Relaxed structures: La2Au3Al4Ge

A uniaxial stress strained La2Au3Al4Ge along [100]. Positive strain is tensile. Indices refer to the conventional cell of the ordered crystal (P-4m2). The atoms and the rest of the lattice relaxed, so that the only stress is the imposed one.

La2Au3Al4Ge (P-4m2), relaxed in PBEsol:
{"group": "P-4m2", "cell": {"a": 4.432, "c": 10.31}, "sites": [["Al", "1c", 0.5, 0.5, 0.5], ["Al", "1d", 0, 0, 0.5], ["Al", "2g", 0, 0.5, 0.8683], ["Au", "1a", 0, 0, 0], ["Au", "2g", 0, 0.5, 0.6279], ["Ge", "1b", 0.5, 0.5, 0], ["La", "2g", 0, 0.5, 0.2474]]}

La2Au3Al4Ge (P-4m2), relaxed in r2SCAN+SOC:
{"group": "P-4m2", "cell": {"a": 4.453, "c": 10.371}, "sites": [["Al", "1c", 0.5, 0.5, 0.5], ["Al", "1d", 0, 0, 0.5], ["Al", "2g", 0, 0.5, 0.8688], ["Au", "1a", 0, 0, 0], ["Au", "2g", 0, 0.5, 0.628], ["Ge", "1b", 0.5, 0.5, 0], ["La", "2g", 0, 0.5, 0.2478]]}

La2Au3Al4Ge (P-4m2), relaxed in HSE06:
{"group": "P-4m2", "cell": {"a": 4.453, "c": 10.415}, "sites": [["Al", "1c", 0.5, 0.5, 0.5], ["Al", "1d", 0, 0, 0.5], ["Al", "2g", 0, 0.5, 0.8675], ["Au", "1a", 0, 0, 0], ["Au", "2g", 0, 0.5, 0.6277], ["Ge", "1b", 0.5, 0.5, 0], ["La", "2g", 0, 0.5, 0.2482]]}

La2Au3Al4Ge (P-4m2), -1% uniaxial strain along [100], relaxed in r2SCAN:
{"group": "Pmm2", "cell": {"a": 4.416, "b": 4.47, "c": 10.439}, "sites": [["Al", "1a", 0, 0, 0.5007], ["Al", "1b", 0, 0.5, 0.8687], ["Al", "1c", 0.5, 0, 0.1315], ["Al", "1d", 0.5, 0.5, 0.4993], ["Au", "1a", 0, 0, 0.9987], ["Au", "1b", 0, 0.5, 0.6287], ["Au", "1c", 0.5, 0, 0.3712], ["Ge", "1d", 0.5, 0.5, 0.0014], ["La", "1b", 0, 0.5, 0.2476], ["La", "1c", 0.5, 0, 0.7522]]}

La2Au3Al4Ge (P-4m2), -1% uniaxial strain along [100], relaxed in PBEsol:
{"group": "Pmm2", "cell": {"a": 4.387, "b": 4.44, "c": 10.36}, "sites": [["Al", "1a", 0, 0, 0.5008], ["Al", "1b", 0, 0.5, 0.8679], ["Al", "1c", 0.5, 0, 0.1322], ["Al", "1d", 0.5, 0.5, 0.4992], ["Au", "1a", 0, 0, 0.9988], ["Au", "1b", 0, 0.5, 0.6284], ["Au", "1c", 0.5, 0, 0.3715], ["Ge", "1d", 0.5, 0.5, 0.0014], ["La", "1b", 0, 0.5, 0.2474], ["La", "1c", 0.5, 0, 0.7525]]}

La2Au3Al4Ge (P-4m2), -1% uniaxial strain along [100], relaxed in r2SCAN+SOC:
{"group": "Pmm2", "cell": {"a": 4.408, "b": 4.46, "c": 10.419}, "sites": [["Al", "1a", 0, 0, 0.5006], ["Al", "1b", 0, 0.5, 0.8686], ["Al", "1c", 0.5, 0, 0.1316], ["Al", "1d", 0.5, 0.5, 0.4994], ["Au", "1a", 0, 0, 0.999], ["Au", "1b", 0, 0.5, 0.6287], ["Au", "1c", 0.5, 0, 0.3713], ["Ge", "1d", 0.5, 0.5, 0.0012], ["La", "1b", 0, 0.5, 0.2477], ["La", "1c", 0.5, 0, 0.752]]}

La2Au3Al4Ge (P-4m2), -1% uniaxial strain along [100], relaxed in HSE06:
{"group": "Pmm2", "cell": {"a": 4.408, "b": 4.464, "c": 10.457}, "sites": [["Al", "1a", 0, 0, 0.5008], ["Al", "1b", 0, 0.5, 0.8673], ["Al", "1c", 0.5, 0, 0.1329], ["Al", "1d", 0.5, 0.5, 0.4992], ["Au", "1a", 0, 0, 0.9988], ["Au", "1b", 0, 0.5, 0.6283], ["Au", "1c", 0.5, 0, 0.3716], ["Ge", "1d", 0.5, 0.5, 0.0014], ["La", "1b", 0, 0.5, 0.248], ["La", "1c", 0.5, 0, 0.7518]]}

La2Au3Al4Ge (P-4m2), -2% uniaxial strain along [100], relaxed in r2SCAN:
{"group": "Pmm2", "cell": {"a": 4.372, "b": 4.48, "c": 10.485}, "sites": [["Al", "1a", 0, 0, 0.5013], ["Al", "1b", 0, 0.5, 0.8687], ["Al", "1c", 0.5, 0, 0.1317], ["Al", "1d", 0.5, 0.5, 0.4987], ["Au", "1a", 0, 0, 0.9976], ["Au", "1b", 0, 0.5, 0.6294], ["Au", "1c", 0.5, 0, 0.3705], ["Ge", "1d", 0.5, 0.5, 0.0027], ["La", "1b", 0, 0.5, 0.2473], ["La", "1c", 0.5, 0, 0.7522]]}

La2Au3Al4Ge (P-4m2), -2% uniaxial strain along [100], relaxed in PBEsol:
{"group": "Pmm2", "cell": {"a": 4.343, "b": 4.448, "c": 10.41}, "sites": [["Al", "1a", 0, 0, 0.5016], ["Al", "1b", 0, 0.5, 0.8677], ["Al", "1c", 0.5, 0, 0.1325], ["Al", "1d", 0.5, 0.5, 0.4984], ["Au", "1a", 0, 0, 0.9976], ["Au", "1b", 0, 0.5, 0.6291], ["Au", "1c", 0.5, 0, 0.3708], ["Ge", "1d", 0.5, 0.5, 0.0028], ["La", "1b", 0, 0.5, 0.2472], ["La", "1c", 0.5, 0, 0.7524]]}

La2Au3Al4Ge (P-4m2), -2% uniaxial strain along [100], relaxed in r2SCAN+SOC:
{"group": "Pmm2", "cell": {"a": 4.364, "b": 4.467, "c": 10.469}, "sites": [["Al", "1a", 0, 0, 0.5011], ["Al", "1b", 0, 0.5, 0.8685], ["Al", "1c", 0.5, 0, 0.1319], ["Al", "1d", 0.5, 0.5, 0.4989], ["Au", "1a", 0, 0, 0.9981], ["Au", "1b", 0, 0.5, 0.6295], ["Au", "1c", 0.5, 0, 0.3706], ["Ge", "1d", 0.5, 0.5, 0.0022], ["La", "1b", 0, 0.5, 0.2473], ["La", "1c", 0.5, 0, 0.7519]]}

La2Au3Al4Ge (P-4m2), -2% uniaxial strain along [100], relaxed in HSE06:
{"group": "Pmm2", "cell": {"a": 4.364, "b": 4.475, "c": 10.499}, "sites": [["Al", "1a", 0, 0, 0.5016], ["Al", "1b", 0, 0.5, 0.8674], ["Al", "1c", 0.5, 0, 0.1331], ["Al", "1d", 0.5, 0.5, 0.4984], ["Au", "1a", 0, 0, 0.9976], ["Au", "1b", 0, 0.5, 0.6289], ["Au", "1c", 0.5, 0, 0.3709], ["Ge", "1d", 0.5, 0.5, 0.0026], ["La", "1b", 0, 0.5, 0.2476], ["La", "1c", 0.5, 0, 0.7518]]}

La2Au3Al4Ge (P-4m2), -3% uniaxial strain along [100], relaxed in r2SCAN:
{"group": "Pmm2", "cell": {"a": 4.327, "b": 4.49, "c": 10.532}, "sites": [["Al", "1a", 0, 0, 0.5019], ["Al", "1b", 0, 0.5, 0.8688], ["Al", "1c", 0.5, 0, 0.132], ["Al", "1d", 0.5, 0.5, 0.498], ["Au", "1a", 0, 0, 0.9964], ["Au", "1b", 0, 0.5, 0.6301], ["Au", "1c", 0.5, 0, 0.3698], ["Ge", "1d", 0.5, 0.5, 0.0038], ["La", "1b", 0, 0.5, 0.2469], ["La", "1c", 0.5, 0, 0.7522]]}

La2Au3Al4Ge (P-4m2), -3% uniaxial strain along [100], relaxed in PBEsol:
{"group": "Pmm2", "cell": {"a": 4.299, "b": 4.456, "c": 10.462}, "sites": [["Al", "1a", 0, 0, 0.5024], ["Al", "1b", 0, 0.5, 0.8676], ["Al", "1c", 0.5, 0, 0.1329], ["Al", "1d", 0.5, 0.5, 0.4976], ["Au", "1a", 0, 0, 0.9965], ["Au", "1b", 0, 0.5, 0.6298], ["Au", "1c", 0.5, 0, 0.37], ["Ge", "1d", 0.5, 0.5, 0.0039], ["La", "1b", 0, 0.5, 0.2469], ["La", "1c", 0.5, 0, 0.7524]]}

La2Au3Al4Ge (P-4m2), -3% uniaxial strain along [100], relaxed in r2SCAN+SOC:
{"group": "Pmm2", "cell": {"a": 4.319, "b": 4.474, "c": 10.521}, "sites": [["Al", "1a", 0, 0, 0.5017], ["Al", "1b", 0, 0.5, 0.8685], ["Al", "1c", 0.5, 0, 0.1322], ["Al", "1d", 0.5, 0.5, 0.4983], ["Au", "1a", 0, 0, 0.9971], ["Au", "1b", 0, 0.5, 0.6303], ["Au", "1c", 0.5, 0, 0.3699], ["Ge", "1d", 0.5, 0.5, 0.0033], ["La", "1b", 0, 0.5, 0.247], ["La", "1c", 0.5, 0, 0.7518]]}

La2Au3Al4Ge (P-4m2), -3% uniaxial strain along [100], relaxed in HSE06:
{"group": "Pmm2", "cell": {"a": 4.319, "b": 4.485, "c": 10.543}, "sites": [["Al", "1a", 0, 0, 0.5022], ["Al", "1b", 0, 0.5, 0.8675], ["Al", "1c", 0.5, 0, 0.1333], ["Al", "1d", 0.5, 0.5, 0.4976], ["Au", "1a", 0, 0, 0.9965], ["Au", "1b", 0, 0.5, 0.6296], ["Au", "1c", 0.5, 0, 0.3702], ["Ge", "1d", 0.5, 0.5, 0.0038], ["La", "1b", 0, 0.5, 0.2472], ["La", "1c", 0.5, 0, 0.7518]]}

La2Au3Al4Ge (P-4m2), -3% uniaxial strain along [100], other dimensions held, relaxed in r2SCAN:
{"group": "Pmm2", "cell": {"a": 4.327, "b": 4.461, "c": 10.395}, "sites": [["Al", "1a", 0, 0, 0.5018], ["Al", "1b", 0, 0.5, 0.8687], ["Al", "1c", 0.5, 0, 0.1318], ["Al", "1d", 0.5, 0.5, 0.4982], ["Au", "1a", 0, 0, 0.9971], ["Au", "1b", 0, 0.5, 0.6294], ["Au", "1c", 0.5, 0, 0.3704], ["Ge", "1d", 0.5, 0.5, 0.0032], ["La", "1b", 0, 0.5, 0.2473], ["La", "1c", 0.5, 0, 0.752]]}

La2Au3Al4Ge (P-4m2), -3% uniaxial strain along [100], other dimensions held, relaxed in PBEsol:
{"group": "Pmm2", "cell": {"a": 4.299, "b": 4.432, "c": 10.31}, "sites": [["Al", "1a", 0, 0, 0.5022], ["Al", "1b", 0, 0.5, 0.8678], ["Al", "1c", 0.5, 0, 0.1326], ["Al", "1d", 0.5, 0.5, 0.4978], ["Au", "1a", 0, 0, 0.997], ["Au", "1b", 0, 0.5, 0.629], ["Au", "1c", 0.5, 0, 0.3708], ["Ge", "1d", 0.5, 0.5, 0.0033], ["La", "1b", 0, 0.5, 0.2473], ["La", "1c", 0.5, 0, 0.7522]]}

La2Au3Al4Ge (P-4m2), -3% uniaxial strain along [100], other dimensions held, relaxed in r2SCAN+SOC:
{"group": "Pmm2", "cell": {"a": 4.319, "b": 4.453, "c": 10.371}, "sites": [["Al", "1a", 0, 0, 0.5016], ["Al", "1b", 0, 0.5, 0.8685], ["Al", "1c", 0.5, 0, 0.132], ["Al", "1d", 0.5, 0.5, 0.4984], ["Au", "1a", 0, 0, 0.9975], ["Au", "1b", 0, 0.5, 0.6294], ["Au", "1c", 0.5, 0, 0.3706], ["Ge", "1d", 0.5, 0.5, 0.0029], ["La", "1b", 0, 0.5, 0.2474], ["La", "1c", 0.5, 0, 0.7517]]}

La2Au3Al4Ge (P-4m2), -3% uniaxial strain along [100], other dimensions held, relaxed in HSE06:
{"group": "Pmm2", "cell": {"a": 4.319, "b": 4.453, "c": 10.416}, "sites": [["Al", "1a", 0, 0, 0.502], ["Al", "1b", 0, 0.5, 0.8674], ["Al", "1c", 0.5, 0, 0.1332], ["Al", "1d", 0.5, 0.5, 0.498], ["Au", "1a", 0, 0, 0.9972], ["Au", "1b", 0, 0.5, 0.629], ["Au", "1c", 0.5, 0, 0.3708], ["Ge", "1d", 0.5, 0.5, 0.0031], ["La", "1b", 0, 0.5, 0.2476], ["La", "1c", 0.5, 0, 0.7517]]}
